Relaxed structures from a DFT study of Er on Ge's site in Ge (Fd-3m)

They can include metastable forms and reference structures, such as a clean host or a free molecule. Learned potentials proposed many of the starting structures, and made any amorphous part.

A periodic cell (ErGe53, charge -1), relaxed in r2SCAN:
54
Lattice="8.5147 -8.5147 0 8.5147 0 8.5147 0 -8.5147 8.5147" pbc="T T T"
Er 8.669 -7.281 1.453
Ge 4.995 -3.582 2.034
Ge 2.103 -0.659 2.025
Ge 6.912 -5.484 3.037
Ge 9.321 -10.684 3.496
Ge 6.404 -7.908 3.545
Ge 3.594 -5.007 3.519
Ge 7.885 -9.3 4.929
Ge 10.739 -6.469 4.937
Ge 2.163 -3.603 4.92
Ge 5.036 -0.747 4.916
Ge 4.935 -6.467 5.005
Ge 7.89 -3.539 4.997
Ge 12.107 -10.68 6.33
Ge 9.292 -13.523 6.351
Ge 6.393 -10.652 6.351
Ge 9.259 -7.834 6.364
Ge 6.411 -4.996 6.367
Ge 3.477 -7.81 6.452
Ge 7.857 -12.072 7.713
Ge 13.497 -6.443 7.704
Ge 10.683 -9.266 7.762
Ge 4.96 -9.242 7.774
Ge 7.833 -6.412 7.779
Ge 4.991 -3.574 7.775
Ge 10.665 -3.538 7.775
Ge 1.94 -6.531 7.895
Ge 7.952 -0.53 7.879
Ge 6.454 -13.554 9.092
Ge 12.051 -13.542 9.108
Ge 14.965 -10.632 9.102
Ge 9.244 -10.669 9.195
Ge 3.542 -10.634 9.22
Ge 6.398 -7.829 9.199
Ge 12.089 -7.823 9.189
Ge 9.252 -4.977 9.196
Ge 10.7 -12.089 10.577
Ge 13.513 -9.277 10.569
Ge 7.823 -9.249 10.611
Ge 4.961 -6.398 10.588
Ge 10.666 -6.408 10.608
Ge 7.829 -3.532 10.582
Ge 12.125 -16.412 12.018
Ge 14.931 -13.498 11.987
Ge 6.43 -10.706 12.033
Ge 12.076 -10.649 12.045
Ge 9.239 -7.821 12.044
Ge 9.346 -13.523 12.053
Ge 13.513 -12.086 13.419
Ge 7.812 -6.387 13.443
Ge 10.656 -9.238 13.466
Ge 14.95 -16.387 14.858
Ge 12.083 -13.482 14.866
Ge 9.228 -10.586 14.958

A periodic cell (ErGe53, charge +1), relaxed in r2SCAN:
54
Lattice="8.5147 -8.5147 0 8.5147 0 8.5147 0 -8.5147 8.5147" pbc="T T T"
Er 9.211 -7.788 1.736
Ge 4.985 -3.562 2.202
Ge 2.557 -1.135 2.234
Ge 7.35 -5.928 2.276
Ge 9.261 -10.737 3.513
Ge 6.279 -7.767 3.523
Ge 3.515 -5.004 3.566
Ge 7.852 -9.176 4.836
Ge 10.599 -6.436 4.832
Ge 4.892 -6.396 5.048
Ge 2.126 -3.612 5.031
Ge 5.038 -0.707 5.04
Ge 7.814 -3.47 5.054
Ge 6.409 -10.617 6.25
Ge 9.225 -7.802 6.339
Ge 9.244 -13.567 6.445
Ge 12.076 -10.656 6.377
Ge 6.374 -4.955 6.381
Ge 3.452 -7.793 6.461
Ge 7.846 -11.994 7.696
Ge 5.025 -9.198 7.707
Ge 13.421 -6.415 7.696
Ge 10.619 -3.61 7.706
Ge 10.645 -9.22 7.753
Ge 7.807 -6.387 7.759
Ge 4.962 -3.553 7.812
Ge 1.932 -6.572 7.988
Ge 7.987 -0.523 7.995
Ge 6.266 -13.35 8.99
Ge 3.695 -10.789 9.015
Ge 12.019 -13.523 9.13
Ge 14.938 -10.606 9.127
Ge 9.223 -10.62 9.195
Ge 6.404 -7.812 9.195
Ge 12.048 -7.796 9.193
Ge 9.232 -4.984 9.196
Ge 10.662 -12.05 10.566
Ge 7.821 -9.21 10.623
Ge 13.472 -9.24 10.565
Ge 4.976 -6.369 10.565
Ge 10.631 -6.4 10.622
Ge 7.788 -3.556 10.566
Ge 12.165 -16.363 12.028
Ge 14.919 -13.5 12.018
Ge 9.19 -13.374 12.039
Ge 12.047 -10.623 12.023
Ge 6.429 -10.608 12.084
Ge 9.225 -7.803 12.076
Ge 13.485 -12.062 13.38
Ge 10.646 -9.226 13.478
Ge 7.802 -6.382 13.477
Ge 12.04 -13.503 14.76
Ge 14.993 -16.337 14.965
Ge 9.217 -10.548 14.977

A periodic cell (ErGe53, charge -2, atomic moments summing to 0.6 μB), relaxed in r2SCAN:
54
Lattice="8.5147 -8.5147 0 8.5147 0 8.5147 0 -8.5147 8.5147" pbc="T T T"
Er 8.543 -7.158 1.462
Ge 4.993 -3.587 2.025
Ge 2.023 -0.581 1.968
Ge 6.905 -5.483 3.045
Ge 9.325 -10.65 3.483
Ge 3.589 -4.986 3.532
Ge 6.403 -7.91 3.583
Ge 7.876 -9.299 4.932
Ge 10.741 -6.455 4.938
Ge 2.143 -3.584 4.92
Ge 5.022 -0.733 4.908
Ge 4.945 -6.443 5.01
Ge 7.873 -3.555 4.993
Ge 12.102 -10.672 6.338
Ge 9.303 -13.526 6.369
Ge 6.406 -10.643 6.362
Ge 9.253 -7.825 6.363
Ge 6.393 -4.974 6.395
Ge 3.487 -7.801 6.454
Ge 7.85 -12.079 7.716
Ge 13.504 -6.437 7.701
Ge 10.677 -9.255 7.772
Ge 4.954 -9.247 7.779
Ge 7.825 -6.405 7.787
Ge 4.982 -3.555 7.81
Ge 10.668 -3.538 7.777
Ge 1.928 -6.565 7.92
Ge 7.992 -0.51 7.9
Ge 6.457 -13.566 9.073
Ge 12.035 -13.544 9.116
Ge 14.977 -10.608 9.111
Ge 9.237 -10.671 9.202
Ge 3.512 -10.613 9.239
Ge 6.389 -7.826 9.206
Ge 12.095 -7.812 9.196
Ge 9.247 -4.97 9.204
Ge 10.689 -12.096 10.595
Ge 13.522 -9.263 10.585
Ge 7.818 -9.246 10.621
Ge 4.951 -6.393 10.6
Ge 10.665 -6.398 10.619
Ge 7.822 -3.523 10.597
Ge 12.088 -16.415 12.003
Ge 14.925 -13.493 12.002
Ge 6.414 -10.707 12.037
Ge 12.077 -10.646 12.039
Ge 9.344 -13.537 12.078
Ge 9.241 -7.819 12.056
Ge 13.506 -12.08 13.439
Ge 10.662 -9.245 13.477
Ge 7.811 -6.384 13.458
Ge 14.954 -16.399 14.871
Ge 12.074 -13.497 14.879
Ge 9.218 -10.601 14.959

A periodic cell (ErGe53, charge -1), relaxed in r2SCAN:
54
Lattice="8.5147 -8.5147 0 8.5147 0 8.5147 0 -8.5147 8.5147" pbc="T T T"
Er 8.17 -8.783 1.799
Ge 7.858 -6.144 2.017
Ge 2.291 -0.584 2.017
Ge 4.927 -3.51 2.151
Ge 9.369 -10.647 3.577
Ge 6.307 -7.57 3.576
Ge 3.5 -4.935 3.579
Ge 7.809 -9.138 4.916
Ge 10.638 -6.314 4.91
Ge 7.763 -3.495 4.972
Ge 4.945 -0.676 4.972
Ge 4.804 -6.361 5.084
Ge 2.072 -3.631 5.082
Ge 6.381 -10.566 6.316
Ge 12.028 -10.623 6.384
Ge 9.223 -7.721 6.358
Ge 6.325 -4.92 6.386
Ge 9.187 -13.59 6.535
Ge 3.356 -7.758 6.531
Ge 7.942 -0.502 7.632
Ge 7.778 -11.99 7.738
Ge 4.953 -9.17 7.737
Ge 10.623 -9.165 7.776
Ge 7.78 -6.325 7.78
Ge 13.497 -6.304 7.751
Ge 4.821 -3.611 7.819
Ge 10.651 -3.459 7.753
Ge 1.616 -6.815 8.19
Ge 14.86 -10.596 8.976
Ge 11.85 -13.607 9.127
Ge 6.339 -13.346 9.208
Ge 3.605 -10.614 9.209
Ge 9.195 -10.59 9.202
Ge 6.35 -7.751 9.202
Ge 12.06 -7.718 9.175
Ge 9.231 -4.888 9.177
Ge 10.641 -12.022 10.583
Ge 7.78 -9.163 10.615
Ge 13.497 -9.136 10.573
Ge 4.919 -6.306 10.583
Ge 10.623 -6.325 10.608
Ge 7.806 -3.451 10.571
Ge 14.891 -13.401 11.972
Ge 12.067 -10.572 11.973
Ge 9.204 -7.743 12.044
Ge 12.107 -16.27 12.071
Ge 9.198 -13.361 12.07
Ge 6.366 -10.588 12.059
Ge 13.481 -11.985 13.395
Ge 10.668 -9.166 13.418
Ge 7.782 -6.281 13.42
Ge 14.887 -16.254 14.819
Ge 9.218 -10.584 14.818
Ge 12.068 -13.401 14.85

A periodic cell (ErGe127, charge -1), relaxed in r2SCAN:
128
Lattice="11.353 -11.353 0 11.353 0 11.353 0 -11.353 11.353" pbc="T T T"
Er 11.508 -10.114 1.41
Ge 7.804 -6.386 2.055
Ge 4.951 -3.528 2.135
Ge 2.083 -0.654 2.079
Ge 9.758 -8.334 3.014
Ge 12.137 -13.508 3.544
Ge 6.413 -7.82 3.537
Ge 9.226 -10.739 3.56
Ge 3.562 -4.986 3.552
Ge 10.698 -12.117 4.971
Ge 7.779 -9.288 5.001
Ge 13.545 -9.276 4.974
Ge 4.985 -6.408 4.956
Ge 10.712 -6.368 4.995
Ge 2.142 -3.585 4.979
Ge 7.832 -3.567 4.952
Ge 5.008 -0.722 4.981
Ge 12.06 -16.326 6.39
Ge 9.217 -13.479 6.386
Ge 14.916 -13.496 6.382
Ge 12.068 -10.645 6.395
Ge 3.553 -7.809 6.386
Ge 9.237 -7.816 6.374
Ge 6.397 -4.975 6.378
Ge 6.335 -10.646 6.45
Ge 10.639 -14.897 7.798
Ge 7.795 -12.064 7.811
Ge 13.493 -12.071 7.8
Ge 10.645 -9.223 7.808
Ge 16.322 -9.217 7.801
Ge 2.128 -6.388 7.786
Ge 7.815 -6.396 7.797
Ge 13.488 -6.374 7.812
Ge 4.976 -3.557 7.804
Ge 7.806 -0.711 7.781
Ge 4.916 -9.227 7.86
Ge 10.648 -3.5 7.855
Ge 12.111 -19.165 9.216
Ge 9.216 -16.31 9.218
Ge 14.908 -16.334 9.219
Ge 6.374 -13.474 9.231
Ge 12.067 -13.486 9.223
Ge 17.753 -13.489 9.217
Ge 9.226 -10.648 9.226
Ge 14.908 -10.647 9.223
Ge 6.392 -7.808 9.226
Ge 12.07 -7.806 9.225
Ge 9.228 -4.974 9.225
Ge 3.477 -10.61 9.293
Ge 10.675 -17.724 10.585
Ge 7.791 -14.895 10.637
Ge 13.488 -14.91 10.636
Ge 4.942 -12.055 10.65
Ge 10.645 -12.069 10.64
Ge 16.331 -12.067 10.635
Ge 19.147 -9.259 10.581
Ge 7.804 -9.234 10.645
Ge 13.49 -9.225 10.64
Ge 4.98 -6.388 10.644
Ge 10.656 -6.384 10.645
Ge 16.315 -6.369 10.637
Ge 7.807 -3.562 10.642
Ge 13.477 -3.521 10.651
Ge 10.725 -0.56 10.735
Ge 1.973 -9.305 10.75
Ge 9.254 -19.189 11.952
Ge 14.889 -19.184 11.995
Ge 20.607 -13.472 11.989
Ge 6.352 -16.286 12.057
Ge 12.06 -16.323 12.062
Ge 17.738 -16.319 12.062
Ge 3.525 -13.456 12.096
Ge 9.223 -13.488 12.062
Ge 14.906 -13.485 12.059
Ge 6.372 -10.642 12.072
Ge 12.068 -10.648 12.061
Ge 17.743 -10.641 12.061
Ge 9.227 -7.807 12.058
Ge 14.908 -7.803 12.06
Ge 12.062 -4.952 12.07
Ge 13.528 -17.735 13.442
Ge 19.161 -12.106 13.438
Ge 10.642 -14.904 13.48
Ge 16.323 -14.896 13.488
Ge 7.805 -12.064 13.473
Ge 13.486 -12.067 13.479
Ge 4.94 -9.221 13.476
Ge 10.648 -9.226 13.475
Ge 16.322 -9.223 13.479
Ge 7.807 -6.385 13.475
Ge 13.484 -6.385 13.471
Ge 10.645 -3.518 13.473
Ge 14.934 -22.068 14.902
Ge 12.167 -19.169 14.905
Ge 17.734 -19.164 14.886
Ge 9.241 -16.354 14.891
Ge 14.899 -16.312 14.91
Ge 20.587 -16.311 14.885
Ge 6.408 -13.495 14.908
Ge 12.062 -13.485 14.903
Ge 17.735 -13.472 14.913
Ge 9.227 -10.649 14.897
Ge 14.9 -10.642 14.903
Ge 12.069 -7.805 14.898
Ge 16.325 -17.739 16.31
Ge 13.479 -14.896 16.33
Ge 19.162 -14.901 16.309
Ge 10.65 -12.059 16.32
Ge 16.314 -12.054 16.33
Ge 7.807 -9.22 16.308
Ge 13.477 -9.228 16.322
Ge 10.642 -6.383 16.309
Ge 17.747 -21.991 17.741
Ge 20.583 -19.161 17.733
Ge 14.904 -19.15 17.741
Ge 17.739 -16.315 17.736
Ge 9.229 -13.489 17.735
Ge 14.891 -13.47 17.748
Ge 12.069 -16.273 17.801
Ge 12.056 -10.637 17.755
Ge 19.159 -17.738 19.146
Ge 16.317 -14.895 19.153
Ge 13.475 -12.052 19.181
Ge 10.637 -9.215 19.171
Ge 20.583 -22.047 20.561
Ge 17.733 -19.149 20.573
Ge 14.895 -16.305 20.584
Ge 12.034 -13.416 20.64

A periodic cell (ErGe127, charge +1), relaxed in r2SCAN:
128
Lattice="11.353 -11.353 0 11.353 0 11.353 0 -11.353 11.353" pbc="T T T"
Er 12.054 -10.635 1.657
Ge 7.766 -6.347 2.175
Ge 5.014 -3.595 2.178
Ge 10.219 -8.8 2.328
Ge 2.538 -1.119 2.305
Ge 12.08 -13.554 3.567
Ge 9.147 -10.627 3.572
Ge 6.365 -7.814 3.569
Ge 3.54 -4.99 3.57
Ge 10.673 -12.035 4.94
Ge 13.455 -9.257 4.938
Ge 7.749 -9.213 5.042
Ge 4.959 -6.396 5.004
Ge 10.631 -6.332 5.042
Ge 2.143 -3.599 5.037
Ge 7.816 -3.54 5.005
Ge 5.02 -0.725 5.039
Ge 12.058 -16.361 6.439
Ge 9.23 -13.476 6.35
Ge 14.904 -13.486 6.414
Ge 6.343 -10.651 6.445
Ge 12.062 -10.644 6.403
Ge 3.539 -7.817 6.422
Ge 9.221 -7.803 6.414
Ge 6.386 -4.968 6.407
Ge 10.646 -14.882 7.789
Ge 7.824 -12.063 7.791
Ge 13.482 -12.063 7.818
Ge 10.644 -9.224 7.819
Ge 16.301 -9.226 7.789
Ge 7.801 -6.383 7.831
Ge 13.481 -6.407 7.791
Ge 4.972 -3.553 7.831
Ge 4.928 -9.231 7.869
Ge 2.125 -6.423 7.864
Ge 10.648 -3.509 7.869
Ge 7.843 -0.706 7.865
Ge 9.222 -16.297 9.204
Ge 14.902 -16.326 9.246
Ge 6.41 -13.488 9.207
Ge 12.059 -13.482 9.233
Ge 17.746 -13.483 9.246
Ge 9.225 -10.648 9.234
Ge 14.901 -10.639 9.233
Ge 6.38 -7.805 9.248
Ge 12.066 -7.806 9.235
Ge 9.223 -4.962 9.248
Ge 12.093 -19.218 9.302
Ge 3.489 -10.617 9.308
Ge 10.674 -17.692 10.605
Ge 7.814 -14.896 10.647
Ge 13.483 -14.895 10.648
Ge 10.647 -12.059 10.649
Ge 16.317 -12.061 10.647
Ge 5.012 -12.04 10.61
Ge 7.81 -9.225 10.649
Ge 13.478 -9.229 10.649
Ge 19.114 -9.25 10.606
Ge 16.314 -6.395 10.646
Ge 13.46 -3.594 10.609
Ge 4.971 -6.382 10.667
Ge 10.643 -6.391 10.65
Ge 7.799 -3.554 10.668
Ge 1.992 -9.359 10.826
Ge 10.777 -0.576 10.827
Ge 9.089 -19.019 11.92
Ge 3.693 -13.627 11.929
Ge 14.879 -19.179 12.021
Ge 20.597 -13.463 12.02
Ge 6.388 -16.323 12.052
Ge 12.061 -16.303 12.079
Ge 17.738 -16.321 12.083
Ge 9.229 -13.479 12.073
Ge 14.899 -13.477 12.074
Ge 6.402 -10.648 12.08
Ge 12.062 -10.644 12.079
Ge 17.724 -10.64 12.078
Ge 9.227 -7.81 12.076
Ge 14.897 -7.81 12.073
Ge 12.067 -4.983 12.079
Ge 13.503 -17.726 13.462
Ge 10.648 -14.887 13.494
Ge 16.317 -14.896 13.489
Ge 7.822 -12.06 13.495
Ge 13.481 -12.062 13.493
Ge 19.147 -12.083 13.461
Ge 4.978 -9.205 13.462
Ge 10.645 -9.226 13.493
Ge 16.305 -9.229 13.494
Ge 7.809 -6.39 13.489
Ge 13.479 -6.402 13.494
Ge 10.623 -3.559 13.462
Ge 14.976 -22.018 14.92
Ge 17.748 -19.167 14.915
Ge 12.048 -19.084 14.923
Ge 9.234 -16.3 14.922
Ge 14.894 -16.309 14.916
Ge 20.585 -16.33 14.915
Ge 6.41 -13.476 14.923
Ge 12.063 -13.473 14.925
Ge 17.729 -13.473 14.917
Ge 9.235 -10.645 14.925
Ge 14.891 -10.644 14.925
Ge 12.064 -7.816 14.925
Ge 16.324 -17.736 16.307
Ge 13.481 -14.89 16.34
Ge 19.154 -14.905 16.306
Ge 10.651 -12.058 16.347
Ge 16.308 -12.061 16.34
Ge 7.816 -9.227 16.337
Ge 13.476 -9.232 16.347
Ge 10.646 -6.397 16.337
Ge 14.894 -19.166 17.702
Ge 17.74 -16.322 17.74
Ge 17.78 -21.992 17.793
Ge 20.588 -19.169 17.767
Ge 12.07 -16.278 17.797
Ge 9.236 -13.472 17.775
Ge 14.892 -13.473 17.771
Ge 12.063 -10.645 17.782
Ge 19.158 -17.739 19.154
Ge 16.323 -14.905 19.156
Ge 13.48 -12.061 19.206
Ge 10.647 -9.227 19.203
Ge 17.716 -19.154 20.557
Ge 14.906 -16.346 20.558
Ge 20.637 -22.027 20.656
Ge 12.036 -13.423 20.66

A periodic cell (ErGe127, charge -1), relaxed in r2SCAN:
128
Lattice="11.353 -11.353 0 11.353 0 11.353 0 -11.353 11.353" pbc="T T T"
Ge 7.8 -6.379 2.061
Ge 4.947 -3.527 2.131
Ge 2.07 -0.648 2.068
Ge 9.783 -8.36 2.983
Ge 12.126 -13.497 3.533
Ge 6.417 -7.821 3.532
Ge 3.558 -4.976 3.55
Ge 9.22 -10.742 3.553
Ge 10.684 -12.115 4.976
Ge 7.782 -9.289 4.995
Ge 13.538 -9.264 4.974
Ge 4.989 -6.403 4.956
Ge 10.711 -6.366 4.991
Ge 2.136 -3.569 4.977
Ge 7.824 -3.569 4.955
Ge 4.99 -0.718 4.976
Ge 12.061 -16.324 6.385
Ge 9.218 -13.485 6.389
Ge 14.914 -13.494 6.382
Ge 6.335 -10.649 6.441
Ge 12.071 -10.648 6.386
Ge 3.56 -7.808 6.38
Ge 9.241 -7.82 6.359
Ge 6.397 -4.976 6.38
Ge 10.641 -14.901 7.805
Ge 7.796 -12.067 7.814
Ge 13.493 -12.072 7.802
Ge 10.648 -9.228 7.805
Ge 16.323 -9.222 7.807
Ge 2.138 -6.382 7.785
Ge 7.823 -6.403 7.79
Ge 13.488 -6.377 7.812
Ge 4.976 -3.557 7.807
Ge 7.801 -0.719 7.784
Ge 4.926 -9.229 7.856
Ge 10.65 -3.509 7.85
Ge 12.122 -19.167 9.211
Ge 9.216 -16.311 9.22
Ge 14.909 -16.329 9.219
Ge 6.371 -13.47 9.233
Ge 12.066 -13.483 9.222
Ge 17.749 -13.491 9.218
Ge 9.225 -10.646 9.222
Ge 14.903 -10.645 9.223
Ge 6.397 -7.807 9.219
Ge 12.066 -7.803 9.221
Ge 9.227 -4.974 9.217
Ge 3.482 -10.603 9.295
Ge 10.68 -17.73 10.589
Ge 7.792 -14.895 10.642
Ge 13.488 -14.908 10.639
Ge 10.646 -12.065 10.643
Ge 16.329 -12.068 10.638
Ge 19.152 -9.263 10.588
Ge 7.806 -9.232 10.649
Ge 13.485 -9.224 10.643
Ge 4.991 -6.381 10.641
Ge 10.651 -6.383 10.647
Ge 16.316 -6.372 10.64
Ge 7.803 -3.569 10.642
Ge 4.941 -12.053 10.654
Ge 13.475 -3.521 10.652
Ge 10.688 -0.608 10.745
Ge 2.019 -9.262 10.757
Ge 9.237 -19.17 11.952
Ge 14.912 -19.164 12.008
Ge 20.588 -13.49 12.007
Ge 6.354 -16.286 12.057
Ge 12.066 -16.324 12.059
Ge 17.737 -16.316 12.065
Ge 3.522 -13.454 12.092
Ge 9.226 -13.487 12.057
Ge 14.904 -13.483 12.056
Ge 6.374 -10.64 12.067
Ge 12.065 -10.644 12.061
Ge 17.744 -10.647 12.059
Ge 9.227 -7.805 12.059
Ge 14.907 -7.803 12.058
Ge 12.061 -4.953 12.065
Er 11.516 -21.468 12.688
Ge 13.538 -17.727 13.452
Ge 10.648 -14.904 13.481
Ge 16.318 -14.897 13.489
Ge 7.806 -12.065 13.475
Ge 13.488 -12.067 13.481
Ge 19.149 -12.116 13.451
Ge 4.95 -9.22 13.483
Ge 10.648 -9.224 13.485
Ge 16.324 -9.227 13.48
Ge 7.807 -6.384 13.482
Ge 13.486 -6.383 13.476
Ge 10.642 -3.53 13.483
Ge 14.92 -22.059 14.885
Ge 12.166 -19.156 14.902
Ge 17.738 -19.162 14.893
Ge 9.242 -16.349 14.885
Ge 14.902 -16.307 14.911
Ge 20.585 -16.317 14.894
Ge 6.398 -13.491 14.901
Ge 12.068 -13.485 14.899
Ge 17.726 -13.478 14.91
Ge 9.226 -10.649 14.897
Ge 14.906 -10.646 14.899
Ge 12.072 -7.804 14.899
Ge 16.325 -17.738 16.318
Ge 13.484 -14.891 16.341
Ge 19.159 -14.903 16.314
Ge 10.651 -12.064 16.321
Ge 16.309 -12.063 16.342
Ge 7.809 -9.223 16.318
Ge 13.486 -9.23 16.322
Ge 10.643 -6.389 16.319
Ge 17.744 -21.995 17.737
Ge 14.907 -19.153 17.743
Ge 20.584 -19.164 17.742
Ge 17.735 -16.312 17.738
Ge 9.23 -13.491 17.731
Ge 12.059 -10.637 17.746
Ge 12.069 -16.272 17.789
Ge 14.884 -13.465 17.761
Ge 19.158 -17.738 19.153
Ge 16.315 -14.894 19.163
Ge 13.467 -12.044 19.195
Ge 10.644 -9.224 19.179
Ge 20.589 -22.057 20.562
Ge 17.733 -19.149 20.574
Ge 14.891 -16.304 20.584
Ge 12.026 -13.421 20.638

A periodic cell (ErGe127, charge +1), relaxed in r2SCAN:
128
Lattice="11.353 -11.353 0 11.353 0 11.353 0 -11.353 11.353" pbc="T T T"
Er 12.057 -10.638 1.612
Ge 7.754 -6.335 2.17
Ge 5.016 -3.597 2.17
Ge 10.218 -8.799 2.342
Ge 2.539 -1.119 2.319
Ge 12.08 -13.559 3.572
Ge 9.152 -10.636 3.574
Ge 6.366 -7.808 3.562
Ge 3.546 -4.987 3.562
Ge 10.672 -12.043 4.952
Ge 13.462 -9.252 4.951
Ge 7.758 -9.203 5.034
Ge 4.959 -6.394 5.004
Ge 10.622 -6.34 5.034
Ge 2.15 -3.599 5.036
Ge 7.813 -3.541 5.004
Ge 5.018 -0.731 5.036
Ge 12.057 -16.356 6.435
Ge 9.227 -13.482 6.354
Ge 14.908 -13.489 6.415
Ge 6.35 -10.65 6.434
Ge 12.064 -10.645 6.405
Ge 3.538 -7.816 6.417
Ge 9.218 -7.8 6.418
Ge 6.387 -4.968 6.404
Ge 10.648 -14.883 7.798
Ge 7.827 -12.061 7.795
Ge 13.486 -12.066 7.822
Ge 10.642 -9.224 7.823
Ge 16.302 -9.228 7.798
Ge 7.799 -6.381 7.838
Ge 13.48 -6.409 7.796
Ge 4.974 -3.555 7.835
Ge 4.939 -9.226 7.861
Ge 2.128 -6.415 7.859
Ge 10.646 -3.521 7.861
Ge 7.834 -0.709 7.86
Ge 9.217 -16.3 9.204
Ge 14.903 -16.325 9.246
Ge 6.408 -13.488 9.202
Ge 12.058 -13.477 9.235
Ge 17.744 -13.482 9.247
Ge 9.228 -10.649 9.236
Ge 14.897 -10.639 9.235
Ge 6.381 -7.805 9.249
Ge 12.067 -7.81 9.235
Ge 9.224 -4.962 9.249
Ge 12.097 -19.213 9.29
Ge 3.493 -10.612 9.295
Ge 10.668 -17.702 10.607
Ge 7.814 -14.893 10.647
Ge 5.006 -12.044 10.609
Ge 19.122 -9.247 10.608
Ge 16.312 -6.396 10.648
Ge 13.461 -3.588 10.609
Ge 13.482 -14.895 10.652
Ge 10.647 -12.061 10.66
Ge 16.315 -12.062 10.653
Ge 7.811 -9.227 10.654
Ge 13.479 -9.228 10.659
Ge 4.979 -6.375 10.67
Ge 10.646 -6.392 10.653
Ge 7.793 -3.559 10.669
Ge 2.03 -9.32 10.82
Ge 10.739 -0.611 10.821
Ge 9.082 -19.015 11.934
Ge 3.692 -13.628 11.934
Ge 14.896 -19.163 12.041
Ge 6.385 -16.319 12.043
Ge 20.581 -13.477 12.041
Ge 12.055 -16.304 12.072
Ge 17.739 -16.32 12.092
Ge 9.226 -13.48 12.073
Ge 14.892 -13.473 12.072
Ge 6.4 -10.652 12.073
Ge 12.062 -10.643 12.08
Ge 17.725 -10.634 12.072
Ge 9.233 -7.813 12.071
Ge 14.898 -7.807 12.073
Ge 12.07 -4.982 12.074
Ge 13.5 -17.719 13.467
Ge 10.649 -14.886 13.497
Ge 16.311 -14.892 13.49
Ge 7.82 -12.059 13.498
Ge 13.48 -12.061 13.5
Ge 19.138 -12.081 13.468
Ge 4.984 -9.21 13.469
Ge 10.646 -9.227 13.5
Ge 16.305 -9.229 13.497
Ge 7.814 -6.396 13.49
Ge 13.478 -6.401 13.498
Ge 10.628 -3.565 13.468
Ge 14.978 -22.014 14.926
Ge 17.751 -19.165 14.912
Ge 12.056 -19.085 14.926
Ge 9.228 -16.3 14.915
Ge 14.895 -16.307 14.914
Ge 20.583 -16.332 14.911
Ge 6.407 -13.48 14.915
Ge 12.063 -13.473 14.923
Ge 17.726 -13.477 14.914
Ge 9.233 -10.645 14.923
Ge 14.893 -10.643 14.923
Ge 12.063 -7.813 14.923
Ge 16.326 -17.736 16.308
Ge 13.481 -14.892 16.342
Ge 19.154 -14.907 16.308
Ge 10.651 -12.057 16.349
Ge 16.311 -12.063 16.342
Ge 7.813 -9.227 16.339
Ge 13.475 -9.232 16.348
Ge 10.645 -6.394 16.339
Ge 14.902 -19.161 17.707
Ge 17.74 -16.321 17.738
Ge 17.775 -21.992 17.788
Ge 20.587 -19.168 17.76
Ge 12.069 -16.285 17.787
Ge 9.235 -13.473 17.771
Ge 14.892 -13.473 17.766
Ge 12.063 -10.643 17.779
Ge 19.159 -17.74 19.154
Ge 16.322 -14.906 19.157
Ge 13.48 -12.062 19.206
Ge 10.644 -9.226 19.202
Ge 20.633 -22.031 20.644
Ge 17.719 -19.151 20.557
Ge 14.905 -16.344 20.557
Ge 12.029 -13.427 20.648
